Relaxed structures from a DFT study of interstitial C in ZrO2 (Pca21)

They can include metastable forms and reference structures, such as a clean host or a free molecule. Learned potentials proposed many of the starting structures, and made any amorphous part.

A periodic cell (CO64Zr32), relaxed in r2SCAN:
97
Lattice="10.5722 0 0 5.2861 -10.1442 0 5.2861 0 -10.1948" pbc="T T T"
Zr 18.692 -6.278 -10.193
Zr 10.736 -3.904 -10.187
Zr 8.099 -1.19 -10.193
O 19.924 -9.976 -9.007
O 6.708 -0.066 -8.955
O 14.664 -9.967 -8.915
O 17.282 -5.281 -8.908
O 12.04 -5.203 -8.875
O 14.656 -4.901 -8.911
O 9.304 -4.818 -8.917
O 11.995 -0.209 -8.933
C 10.754 -7.672 -8.803
O 16.563 -7.964 -8.371
O 8.685 -7.297 -8.356
O 5.998 -2.848 -8.398
O 13.934 -2.173 -8.381
O 13.833 -7.281 -8.348
O 11.278 -2.896 -8.348
O 8.619 -2.142 -8.323
Zr 18.332 -8.982 -7.679
Zr 15.705 -6.255 -7.652
Zr 7.735 -3.87 -7.664
Zr 5.146 -1.129 -7.695
Zr 13.155 -9.033 -7.589
O 11.187 -8.038 -7.618
Zr 13.102 -3.859 -7.63
Zr 10.44 -1.204 -7.649
Zr 10.402 -6.053 -7.496
O 14.491 -9.98 -6.368
O 9.197 -9.911 -6.415
O 6.494 -5.253 -6.373
O 14.463 -4.876 -6.367
O 6.566 -0.246 -6.374
O 11.829 -0.183 -6.392
O 11.855 -5.204 -6.3
O 9.107 -4.809 -6.331
O 4.593 -2.173 -5.861
O 7.255 -7.952 -5.838
O 15.18 -7.263 -5.843
O 7.222 -2.891 -5.81
O 12.523 -2.849 -5.805
O 9.899 -2.173 -5.783
O 12.636 -8.047 -5.648
O 9.894 -7.134 -5.625
Zr 16.051 -8.962 -5.11
Zr 10.778 -8.92 -5.135
Zr 8.079 -6.254 -5.068
Zr 13.404 -6.253 -5.087
Zr 5.453 -3.866 -5.108
Zr 8.092 -1.198 -5.098
Zr 13.42 -1.164 -5.125
Zr 10.755 -3.858 -5.039
O 14.653 -9.961 -3.851
O 12.013 -0.194 -3.862
O 9.378 -9.94 -3.847
O 6.71 -5.251 -3.809
O 12.017 -5.267 -3.785
O 9.361 -4.87 -3.787
O 14.65 -4.878 -3.821
O 6.715 -0.188 -3.824
O 6.004 -7.981 -3.287
O 13.925 -7.251 -3.311
O 6.001 -2.878 -3.269
O 3.363 -2.189 -3.285
O 8.643 -2.223 -3.291
O 11.257 -7.977 -3.231
O 8.604 -7.236 -3.215
O 11.307 -2.91 -3.242
Zr 7.796 -8.977 -2.578
Zr 13.044 -8.933 -2.583
Zr 5.116 -6.273 -2.571
Zr 5.133 -1.179 -2.562
Zr 10.399 -1.221 -2.614
Zr 10.407 -6.26 -2.54
Zr 7.766 -3.905 -2.542
Zr 13.085 -3.896 -2.529
O 14.384 -10.052 -1.366
O 1.281 -0.307 -1.353
O 9.155 -9.958 -1.274
O 11.799 -5.28 -1.257
O 3.883 -4.914 -1.263
O 9.137 -4.897 -1.255
O 6.496 -0.198 -1.278
O 6.49 -5.295 -1.248
O 4.452 -7.374 -0.931
O 7.181 -7.979 -0.75
O 12.489 -7.968 -0.717
O 9.84 -7.267 -0.697
O 1.97 -2.922 -0.685
O 7.216 -2.908 -0.723
O 4.58 -2.198 -0.715
O 9.874 -2.211 -0.748
Zr 5.383 -9.081 -0.268
Zr 10.737 -8.966 -0.022
Zr 8.06 -6.274 -0.002
Zr 10.737 -3.905 -0.011
Zr 8.076 -1.211 -0.028

A periodic cell (CO64Zr32, charge -1, atomic moments summing to 0.6 μB), relaxed in r2SCAN:
97
Lattice="10.5722 0 0 5.2861 -10.1442 0 5.2861 0 -10.1948" pbc="T T T"
Zr 15.947 -3.982 -10.14
C 7.398 -3.157 -10.071
Zr 8.158 -1.15 -10.048
O 11.963 -5.278 -8.951
O 9.334 -4.906 -8.961
O 19.922 -9.97 -8.919
O 14.661 -9.932 -8.897
O 17.167 -5.469 -8.915
O 14.571 -4.934 -8.917
O 6.677 -0.209 -8.881
O 12.015 -0.213 -8.924
O 11.278 -7.97 -8.369
O 8.63 -7.276 -8.397
O 13.889 -2.192 -8.359
O 16.538 -8.043 -8.321
O 13.898 -7.282 -8.344
O 11.237 -2.92 -8.339
O 5.816 -3.04 -8.111
O 8.622 -2.014 -8.028
Zr 7.72 -3.835 -7.776
Zr 18.345 -8.96 -7.66
Zr 10.388 -6.267 -7.681
Zr 13.036 -3.915 -7.671
Zr 13.05 -8.986 -7.626
Zr 15.692 -6.303 -7.647
Zr 5.108 -1.198 -7.625
Zr 10.458 -1.175 -7.604
O 9.162 -9.963 -6.372
O 6.533 -5.276 -6.395
O 11.802 -5.293 -6.423
O 9.145 -4.862 -6.434
O 14.444 -4.901 -6.398
O 14.467 -9.919 -6.331
O 6.51 -0.209 -6.349
O 11.827 -0.196 -6.344
O 7.235 -7.964 -5.816
O 12.507 -7.989 -5.812
O 9.874 -7.264 -5.832
O 15.174 -7.275 -5.79
O 7.262 -2.918 -5.752
O 12.534 -2.93 -5.825
O 4.592 -2.17 -5.79
O 9.942 -2.139 -5.721
Zr 13.394 -6.292 -5.155
Zr 5.485 -3.89 -5.157
Zr 10.717 -3.916 -5.16
Zr 10.733 -8.976 -5.09
Zr 16.042 -8.98 -5.078
Zr 8.095 -6.24 -5.147
Zr 8.126 -1.205 -5.103
Zr 13.395 -1.211 -5.101
O 11.962 -5.341 -3.907
O 9.347 -4.897 -3.855
O 14.651 -4.927 -3.892
O 9.36 -9.984 -3.822
O 14.672 -9.981 -3.789
O 6.71 -5.284 -3.846
O 6.727 -0.211 -3.815
O 12.024 -0.215 -3.798
O 5.998 -7.975 -3.257
O 11.27 -7.994 -3.253
O 8.637 -7.281 -3.28
O 13.912 -7.271 -3.284
O 11.288 -2.925 -3.349
O 3.407 -2.242 -3.35
O 5.991 -2.92 -3.242
O 8.648 -2.194 -3.221
Zr 13.073 -3.973 -2.752
Zr 13.071 -8.983 -2.551
Zr 5.127 -6.273 -2.577
Zr 10.395 -6.278 -2.572
Zr 7.763 -3.905 -2.573
Zr 7.781 -8.988 -2.533
Zr 5.128 -1.203 -2.538
Zr 10.464 -1.231 -2.536
O 14.442 -9.98 -1.261
O 9.206 -9.93 -1.288
O 6.496 -5.282 -1.296
O 11.799 -5.222 -1.345
O 3.863 -4.851 -1.341
O 9.122 -4.936 -1.306
O 1.207 -0.154 -1.253
O 6.543 -0.205 -1.275
O 2.108 -2.688 -1.148
O 7.227 -7.969 -0.712
O 12.508 -7.945 -0.729
O 4.568 -7.253 -0.741
O 9.881 -7.252 -0.699
O 7.264 -2.93 -0.699
O 9.937 -2.208 -0.678
O 4.669 -2.136 -0.639
Zr 5.431 -8.961 -0.009
Zr 10.761 -8.97 -0.017
Zr 8.067 -6.277 -0.014
Zr 13.348 -6.195 -0.048
Zr 5.447 -3.896 -0.033
Zr 8.107 -1.207 -0.006

A periodic cell (CO64Zr32, charge -2), relaxed in r2SCAN:
97
Lattice="10.5722 0 0 5.2861 -10.1442 0 5.2861 0 -10.1948" pbc="T T T"
Zr 10.725 -8.989 -10.153
Zr 18.632 -6.279 -10.156
Zr 10.71 -3.903 -10.172
Zr 13.363 -1.195 -10.169
Zr 15.99 -8.957 -10.147
Zr 8.044 -1.235 -10.14
O 14.57 -4.958 -9.071
O 14.659 -10.006 -8.885
O 19.946 -9.979 -8.879
O 11.967 -5.305 -8.917
O 17.254 -5.22 -8.91
O 9.329 -4.9 -8.89
O 12 -0.195 -8.896
O 6.74 -0.137 -8.886
O 6.093 -2.727 -8.576
O 13.936 -7.325 -8.455
O 16.575 -7.953 -8.372
O 11.259 -2.906 -8.365
O 13.905 -2.145 -8.368
O 11.264 -7.956 -8.343
O 8.616 -7.267 -8.338
O 8.653 -2.234 -8.348
Zr 13.074 -3.916 -7.659
Zr 18.313 -8.961 -7.62
Zr 13.067 -8.939 -7.618
Zr 10.411 -6.251 -7.634
Zr 15.654 -6.202 -7.611
Zr 7.727 -3.914 -7.624
Zr 5.114 -1.242 -7.589
Zr 10.409 -1.217 -7.625
O 15.265 -4.043 -7.056
O 14.402 -10.008 -6.35
O 11.735 -5.258 -6.363
O 9.147 -4.873 -6.365
O 6.492 -0.186 -6.355
O 11.763 -0.197 -6.351
O 9.127 -9.939 -6.347
O 6.611 -5.393 -6.315
C 14.436 -4.88 -6.308
O 15.112 -7.408 -5.867
O 7.172 -2.877 -5.871
O 7.23 -8.018 -5.764
O 12.477 -7.951 -5.821
O 9.854 -7.269 -5.8
O 12.469 -2.829 -5.845
O 9.831 -2.208 -5.803
O 4.619 -2.036 -5.61
Zr 10.724 -8.975 -5.097
Zr 16.007 -8.996 -5.08
Zr 8.092 -6.276 -5.096
Zr 13.434 -6.242 -5.096
Zr 10.735 -3.902 -5.111
Zr 8.062 -1.201 -5.1
Zr 13.372 -1.189 -5.075
Zr 5.433 -3.92 -5.039
O 14.619 -9.988 -3.8
O 9.332 -9.93 -3.771
O 6.708 -5.263 -3.787
O 11.989 -5.271 -3.817
O 9.348 -4.903 -3.841
O 6.691 -0.207 -3.802
O 11.984 -0.219 -3.774
O 14.646 -4.921 -3.68
O 5.977 -7.976 -3.256
O 11.275 -7.973 -3.27
O 11.262 -2.902 -3.272
O 8.617 -2.215 -3.288
O 8.613 -7.274 -3.241
O 13.931 -7.308 -3.242
O 5.989 -2.883 -3.196
O 3.325 -2.206 -3.237
Zr 10.394 -6.272 -2.575
Zr 7.75 -8.981 -2.522
Zr 13.029 -8.979 -2.533
Zr 5.113 -6.3 -2.487
Zr 7.752 -3.893 -2.535
Zr 13.045 -3.921 -2.542
Zr 5.081 -1.192 -2.529
Zr 10.395 -1.212 -2.543
O 6.483 -5.264 -1.251
O 11.766 -5.291 -1.265
O 9.132 -4.92 -1.331
O 9.088 -10 -1.223
O 14.406 -9.969 -1.245
O 3.823 -4.915 -1.205
O 1.172 -0.225 -1.231
O 6.461 -0.196 -1.245
O 9.844 -7.304 -0.768
O 1.924 -2.899 -0.778
O 9.817 -2.231 -0.766
O 7.175 -7.978 -0.733
O 12.495 -7.971 -0.711
O 4.557 -7.28 -0.671
O 7.215 -2.905 -0.683
O 4.557 -2.214 -0.698
Zr 8.075 -6.272 -0.033
Zr 10.719 -3.901 -0.027

A periodic cell (CO64Zr32, charge +4), relaxed in r2SCAN:
97
Lattice="10.5722 0 0 5.2861 -10.1442 0 5.2861 0 -10.1948" pbc="T T T"
Zr 10.673 -8.903 -10.193
Zr 13.35 -6.302 -10.191
Zr 18.671 -6.234 -10.192
Zr 10.844 -4.024 -10.15
Zr 15.884 -3.944 -10.154
Zr 13.401 -1.182 -10.181
Zr 8.013 -0.837 -9.951
O 17.27 -5.194 -8.959
O 19.927 -9.96 -8.916
O 14.628 -9.839 -8.891
O 12.003 -5.232 -8.922
O 14.617 -4.875 -8.927
O 9.349 -4.849 -8.932
O 11.988 -0.167 -8.936
O 6.655 -0.032 -8.801
O 6.049 -2.763 -8.541
O 11.269 -7.862 -8.39
O 16.57 -7.916 -8.416
O 8.635 -7.235 -8.416
O 11.291 -2.842 -8.419
O 13.947 -2.185 -8.366
O 8.65 -2.109 -8.421
O 13.899 -7.186 -8.309
Zr 18.324 -8.914 -7.689
Zr 15.718 -6.242 -7.662
Zr 7.759 -3.838 -7.687
Zr 10.413 -1.161 -7.662
Zr 10.381 -6.229 -7.627
Zr 13.038 -3.844 -7.621
Zr 5.12 -1.163 -7.607
Zr 13.022 -8.829 -7.537
O 9.114 -9.904 -6.397
O 14.424 -9.934 -6.364
O 6.505 -5.219 -6.406
O 11.773 -5.203 -6.399
O 9.106 -4.849 -6.38
O 14.457 -4.848 -6.415
O 11.783 -0.166 -6.381
O 6.458 -0.141 -6.32
O 7.18 -7.93 -5.857
O 7.154 -2.809 -5.928
O 9.848 -2.185 -5.878
O 12.434 -7.916 -5.775
O 15.123 -7.261 -5.848
O 9.824 -7.231 -5.828
O 12.487 -2.871 -5.782
O 4.501 -2.158 -5.783
Zr 13.396 -6.235 -5.206
Zr 13.299 -1.088 -5.228
Zr 10.672 -8.921 -5.084
Zr 16.006 -8.938 -5.092
Zr 8.045 -6.234 -5.128
Zr 5.449 -3.857 -5.147
Zr 10.654 -3.886 -5.129
Zr 8.106 -1.166 -5.135
O 9.338 -10.112 -3.853
O 11.832 -5.473 -3.926
O 14.542 -4.841 -3.897
O 14.663 -9.951 -3.813
O 6.649 -5.228 -3.843
O 9.293 -4.896 -3.821
O 12.016 -0.241 -3.799
O 6.79 -0.127 -3.839
O 5.986 -7.97 -3.259
O 8.605 -7.327 -3.317
O 13.896 -7.191 -3.308
O 11.364 -2.945 -3.277
O 6.006 -2.816 -3.331
O 8.682 -2.218 -3.331
O 11.203 -8.063 -3.179
Zr 12.867 -4.258 -2.731
O 3.467 -2.34 -2.75
Zr 13.117 -8.898 -2.55
Zr 10.295 -6.333 -2.568
Zr 5.114 -6.242 -2.604
Zr 7.76 -3.885 -2.571
Zr 10.402 -1.197 -2.561
Zr 5.373 -1.028 -2.65
Zr 7.752 -9.001 -2.526
C 3.457 -2.5 -1.481
O 9.199 -9.982 -1.269
O 14.444 -9.971 -1.272
O 6.517 -5.318 -1.284
O 11.754 -5.207 -1.298
O 3.855 -4.852 -1.325
O 9.091 -4.911 -1.274
O 6.565 -0.172 -1.263
O 1.203 -0.211 -1.209
O 2.34 -2.752 -0.876
O 4.565 -7.231 -0.779
O 7.164 -2.857 -0.759
O 4.53 -2.225 -0.797
O 9.896 -2.233 -0.769
O 7.237 -8.026 -0.692
O 12.515 -7.914 -0.738
O 9.837 -7.245 -0.702
Zr 10.775 -8.917 -0.032

A periodic cell (CO64Zr32, charge +1, atomic moments summing to 0.7 μB), relaxed in r2SCAN:
97
Lattice="10.5722 0 0 5.2861 -10.1442 0 5.2861 0 -10.1948" pbc="T T T"
Zr 10.694 -8.894 -10.151
Zr 16.092 -8.88 -10.184
Zr 13.347 -6.253 -10.185
Zr 18.683 -6.234 -10.18
Zr 15.929 -3.927 -10.171
Zr 13.396 -1.173 -10.188
O 19.948 -9.962 -8.891
O 14.669 -9.897 -8.887
O 11.99 -5.227 -8.922
O 17.288 -5.219 -8.937
O 9.362 -4.864 -8.917
O 14.635 -4.857 -8.916
O 12.025 -0.156 -8.923
O 6.736 -0.146 -8.892
O 6.037 -2.844 -8.472
O 8.667 -7.268 -8.404
O 11.304 -2.861 -8.374
O 8.651 -2.182 -8.442
O 13.954 -2.192 -8.363
O 11.295 -7.92 -8.34
O 16.604 -7.922 -8.342
O 13.907 -7.222 -8.315
Zr 7.782 -3.853 -7.661
Zr 5.16 -1.179 -7.653
Zr 10.399 -1.186 -7.668
Zr 13.05 -8.94 -7.615
Zr 18.356 -8.949 -7.645
Zr 10.411 -6.236 -7.636
Zr 15.703 -6.248 -7.65
Zr 13.044 -3.87 -7.639
O 9.149 -9.949 -6.36
O 6.505 -5.256 -6.379
O 11.796 -5.258 -6.382
O 9.122 -4.905 -6.374
O 14.446 -4.88 -6.386
O 11.8 -0.206 -6.39
O 14.433 -9.964 -6.35
O 6.488 -0.188 -6.342
O 7.188 -2.859 -5.858
O 9.831 -2.222 -5.879
O 7.221 -7.975 -5.82
O 12.487 -7.991 -5.776
O 9.859 -7.273 -5.81
O 15.153 -7.272 -5.834
O 12.491 -2.896 -5.812
O 4.542 -2.199 -5.812
Zr 13.392 -6.299 -5.167
Zr 13.346 -1.164 -5.188
Zr 10.71 -8.976 -5.055
Zr 16.018 -8.979 -5.102
Zr 8.075 -6.276 -5.093
Zr 5.45 -3.886 -5.118
Zr 10.684 -3.909 -5.12
Zr 8.094 -1.18 -5.084
O 11.901 -5.441 -3.877
O 14.601 -4.903 -3.861
O 11.976 -0.204 -3.87
O 9.322 -10.079 -3.79
O 14.664 -9.977 -3.801
O 6.683 -5.25 -3.829
O 9.309 -4.92 -3.82
O 6.728 -0.192 -3.802
O 6.002 -7.958 -3.288
O 8.627 -7.32 -3.261
O 13.916 -7.245 -3.282
O 11.249 -2.989 -3.335
O 5.945 -2.853 -3.274
O 8.659 -2.207 -3.285
O 11.232 -8.028 -3.2
O 3.236 -2.313 -3.181
Zr 12.978 -4.203 -2.672
Zr 13.086 -8.967 -2.554
Zr 5.145 -6.274 -2.564
Zr 7.748 -3.88 -2.559
Zr 7.742 -9.04 -2.524
Zr 10.336 -6.318 -2.541
Zr 10.47 -1.226 -2.536
Zr 5.18 -1.14 -2.463
C 2.58 -1.704 -2.12
O 14.422 -9.962 -1.253
O 6.474 -5.229 -1.279
O 11.775 -5.193 -1.279
O 3.831 -4.86 -1.282
O 9.104 -4.87 -1.274
O 6.556 -0.167 -1.26
O 9.286 -9.695 -1.203
O 2.089 -2.644 -1.179
O 1.119 -0.027 -1.211
O 7.225 -7.91 -0.715
O 12.535 -7.908 -0.738
O 4.582 -7.222 -0.744
O 7.244 -2.864 -0.734
O 9.928 -2.198 -0.723
O 9.917 -7.134 -0.618
O 4.674 -2.08 -0.638
Zr 5.453 -3.858 -0.001
Zr 2.906 -0.977 -0.009

A periodic cell (CO64Zr32, charge +3, atomic moments summing to 0.7 μB), relaxed in r2SCAN:
97
Lattice="10.5722 0 0 5.2861 -10.1442 0 5.2861 0 -10.1948" pbc="T T T"
Zr 18.677 -6.243 -10.193
Zr 10.8 -4.001 -10.184
Zr 15.926 -3.936 -10.17
Zr 13.394 -1.183 -10.183
Zr 8.069 -0.861 -10.015
O 17.278 -5.207 -8.957
O 19.918 -9.955 -8.919
O 14.638 -9.837 -8.889
O 11.994 -5.229 -8.934
O 9.349 -4.855 -8.934
O 14.625 -4.861 -8.939
O 11.988 -0.165 -8.935
O 6.649 -0.072 -8.836
O 6.016 -2.813 -8.475
O 11.271 -7.881 -8.385
O 16.578 -7.913 -8.399
O 8.642 -7.24 -8.405
O 11.278 -2.845 -8.422
O 13.93 -2.173 -8.353
O 8.64 -2.111 -8.402
O 13.897 -7.186 -8.315
Zr 18.328 -8.922 -7.682
Zr 15.712 -6.234 -7.667
Zr 7.764 -3.839 -7.682
Zr 10.408 -1.164 -7.66
Zr 13.023 -8.859 -7.572
Zr 10.39 -6.229 -7.637
Zr 13.034 -3.851 -7.639
Zr 5.12 -1.16 -7.622
O 9.122 -9.914 -6.392
O 14.428 -9.933 -6.361
O 6.507 -5.228 -6.404
O 11.779 -5.211 -6.401
O 9.116 -4.858 -6.382
O 14.452 -4.847 -6.415
O 11.79 -0.175 -6.379
O 6.47 -0.151 -6.333
O 7.176 -2.83 -5.893
O 9.856 -2.184 -5.861
O 7.197 -7.942 -5.843
O 12.452 -7.927 -5.792
O 15.139 -7.255 -5.845
O 9.837 -7.234 -5.825
O 12.495 -2.875 -5.783
O 4.518 -2.155 -5.767
Zr 13.395 -6.24 -5.199
Zr 13.311 -1.102 -5.206
Zr 10.689 -8.926 -5.089
Zr 16.011 -8.941 -5.096
Zr 8.054 -6.236 -5.126
Zr 5.449 -3.862 -5.144
Zr 10.674 -3.889 -5.121
Zr 8.107 -1.169 -5.129
O 9.341 -10.082 -3.85
O 11.868 -5.439 -3.912
O 14.562 -4.857 -3.89
O 14.665 -9.959 -3.815
O 6.659 -5.234 -3.843
O 9.3 -4.892 -3.828
O 12.012 -0.233 -3.808
O 6.771 -0.146 -3.836
O 5.993 -7.971 -3.266
O 8.613 -7.307 -3.301
O 13.907 -7.218 -3.317
O 11.331 -2.953 -3.272
O 5.98 -2.833 -3.313
O 8.665 -2.208 -3.31
O 11.221 -8.043 -3.198
O 3.368 -2.286 -2.809
Zr 12.922 -4.219 -2.69
Zr 13.112 -8.918 -2.557
Zr 5.117 -6.254 -2.597
Zr 10.321 -6.315 -2.571
Zr 7.755 -3.884 -2.571
Zr 10.413 -1.204 -2.559
Zr 5.329 -1.051 -2.627
Zr 7.759 -8.993 -2.537
C 3.268 -2.272 -1.476
O 14.446 -9.976 -1.274
O 9.252 -9.89 -1.275
O 6.514 -5.306 -1.288
O 11.765 -5.241 -1.303
O 3.863 -4.899 -1.319
O 9.104 -4.888 -1.28
O 6.564 -0.184 -1.269
O 1.213 -0.189 -1.24
O 2.225 -2.856 -0.86
O 4.575 -7.253 -0.774
O 7.153 -2.853 -0.756
O 4.46 -2.245 -0.811
O 7.245 -8.009 -0.695
O 12.528 -7.93 -0.741
O 9.862 -7.214 -0.689
O 9.899 -2.219 -0.744
Zr 5.403 -8.924 -0.001
Zr 10.783 -8.91 -0.029
Zr 8.074 -6.284 -0.002

A periodic cell (CO128Zr64, charge +2), relaxed in r2SCAN:
193
Lattice="0 10.1442 10.1948 0 10.1442 -10.1948 -10.5722 10.1442 0" pbc="T T T"
O -1.208 10.317 -8.91
O -3.862 15.037 -8.917
O -6.495 15.405 -8.916
O -9.127 20.148 -8.898
O -1.939 13.019 -8.378
O -7.203 18.112 -8.429
Zr -0.147 8.959 -7.659
Zr -8.073 16.423 -7.657
Zr -2.811 11.331 -7.636
Zr -5.437 14.032 -7.641
O -1.433 10.32 -6.367
O -4.068 15.027 -6.367
O -6.715 15.396 -6.372
O -9.372 20.098 -6.362
O -0.73 7.93 -5.857
O -8.661 17.423 -5.867
O -3.374 12.318 -5.803
O -5.993 13.019 -5.812
O -0.722 13.02 -5.817
O -3.35 17.394 -5.805
O -6.007 18.082 -5.843
O -8.657 22.445 -5.789
Zr -2.479 8.955 -5.104
Zr -5.138 11.324 -5.067
Zr -7.768 14.027 -5.102
Zr -2.502 14.037 -5.12
Zr -10.42 16.389 -5.106
Zr -5.138 16.394 -5.097
Zr -7.775 19.102 -5.1
Zr -10.438 21.456 -5.092
O -9.28 24.954 -3.909
O -1.231 5.254 -3.822
O -3.852 9.95 -3.798
O -6.527 10.188 -3.783
O -1.229 10.307 -3.821
O -9.155 15.017 -3.829
O -3.891 15.002 -3.819
O -6.518 15.388 -3.823
O -1.271 15.393 -3.822
O -9.151 20.084 -3.819
O -3.861 20.095 -3.81
O -6.509 20.48 -3.812
O -1.954 7.946 -3.274
O -7.207 12.989 -3.272
O -1.966 13.013 -3.29
O -9.872 17.401 -3.291
O -4.581 17.4 -3.271
O -7.217 18.091 -3.284
O -1.924 18.09 -3.265
O -7.261 23.204 -3.253
O -4.6 12.295 -3.233
O -9.922 22.401 -3.209
Zr -0.167 3.888 -2.56
Zr -2.782 11.309 -2.555
Zr -0.255 13.96 -2.558
Zr -8.097 16.397 -2.56
Zr -2.826 16.384 -2.562
Zr -8.101 21.463 -2.551
Zr -2.817 6.258 -2.54
Zr -5.334 9.035 -2.461
Zr -0.152 8.95 -2.547
Zr -8.098 11.318 -2.529
Zr -5.452 14.033 -2.541
Zr -5.455 19.106 -2.545
O -1.437 5.258 -1.28
O -1.401 10.336 -1.266
O -9.363 15.034 -1.282
O -4.072 15.043 -1.272
O -6.717 15.426 -1.285
O -1.457 15.383 -1.257
O -9.344 20.092 -1.266
O -4.072 20.098 -1.262
O -6.716 20.479 -1.263
O -9.39 25.188 -1.274
O -3.992 9.976 -1.248
O -6.561 10.571 -1.213
O -0.716 2.888 -0.736
O -3.341 7.265 -0.722
O -0.704 7.957 -0.72
O -8.62 12.348 -0.708
O -3.327 12.353 -0.741
O -0.719 13.029 -0.705
O -8.637 17.409 -0.725
O -3.335 17.409 -0.722
O -5.993 18.111 -0.709
O -0.637 18.064 -0.734
O -8.638 22.481 -0.715
O -3.351 22.476 -0.727
O -5.988 23.174 -0.715
O -5.886 8.051 -0.621
O -5.941 13.136 -0.635
Zr -2.49 3.891 -0.005
Zr -5.117 6.263 0.017
Zr -2.458 8.961 0.016
Zr -7.65 9.208 0.046
Zr -10.43 11.357 0.016
Zr -5.057 11.416 0.024
Zr -2.503 14.031 0.018
Zr -7.767 14.055 -0.002
Zr -10.41 16.395 -0.008
Zr -5.127 16.41 -0.011
Zr -7.77 19.103 0.005
Zr -2.481 19.1 0.004
Zr -10.405 21.463 -0.01
Zr -5.119 21.464 0
Zr -7.754 24.145 0.032
Zr -10.515 26.482 0.048
O -1.224 5.261 1.272
O -3.847 9.975 1.292
O -1.207 10.337 1.286
O -6.475 10.401 1.317
O -9.154 15.042 1.265
O -3.862 15.053 1.286
O -6.513 15.443 1.271
O -1.222 15.395 1.293
O -9.148 20.109 1.282
O -3.85 20.094 1.29
O -6.497 20.482 1.29
O -9.143 25.202 1.256
O -9.811 27.59 1.7
O -4.563 7.258 1.841
O -1.928 7.959 1.834
O -9.866 12.35 1.841
O -1.931 13.031 1.842
O -9.863 17.409 1.83
O -4.583 17.417 1.844
O -1.905 18.065 1.801
O -9.851 22.487 1.822
O -4.578 22.477 1.827
O -7.217 23.178 1.834
O -4.547 12.368 1.855
O -7.237 13.07 1.873
O -7.235 18.129 1.87
Zr -0.17 3.894 2.54
Zr -2.804 6.259 2.546
Zr -0.166 8.957 2.541
Zr -5.449 14.065 2.528
Zr -8.096 16.404 2.54
Zr -8.093 21.479 2.535
Zr -5.435 8.955 2.554
Zr -2.791 11.329 2.571
Zr -8.095 11.358 2.58
Zr -0.155 14.007 2.573
Zr -2.82 16.412 2.569
Zr -5.448 19.109 2.559
O -1.43 5.251 3.818
O -4.063 9.944 3.839
O -6.714 10.32 3.837
O -1.414 10.326 3.841
O -9.343 15.03 3.799
O -4.073 15.023 3.836
O -6.693 15.412 3.811
O -1.435 15.391 3.828
O -9.341 20.09 3.831
O -6.718 20.497 3.837
O -9.353 25.18 3.813
O -4.085 20.096 3.852
O -0.711 7.947 4.369
O -3.346 12.318 4.403
O -5.997 13.007 4.362
O -0.709 13.018 4.384
O -8.635 17.384 4.419
O -3.382 17.405 4.384
O -6.036 18.105 4.434
O -8.644 22.467 4.375
Zr -7.741 13.98 5.007
Zr -7.809 19.146 5.012
Zr -2.483 8.953 5.102
Zr -5.119 11.307 5.098
Zr -2.495 14.031 5.105
Zr -10.45 16.386 5.071
Zr -5.129 16.402 5.089
Zr -10.416 21.472 5.112
O -6.558 15.377 6.334
O -1.209 10.316 6.388
O -3.89 15.047 6.384
O -9.143 20.028 6.397
O -4.591 12.329 6.93
O -1.939 13.019 6.922
O -9.872 17.283 6.903
O -9.854 22.459 6.925
O -4.666 17.427 6.957
O -7.367 17.935 7.103
Zr -8.206 15.98 7.508
Zr -0.176 8.918 7.637
Zr -2.8 11.316 7.653
Zr -5.44 14.006 7.654
C -7.75 18.382 8.268
O -1.434 10.292 8.924
O -4.089 15.035 8.931
O -6.756 15.403 8.918
O -8.456 17.568 9.03
O -9.39 20.167 8.951
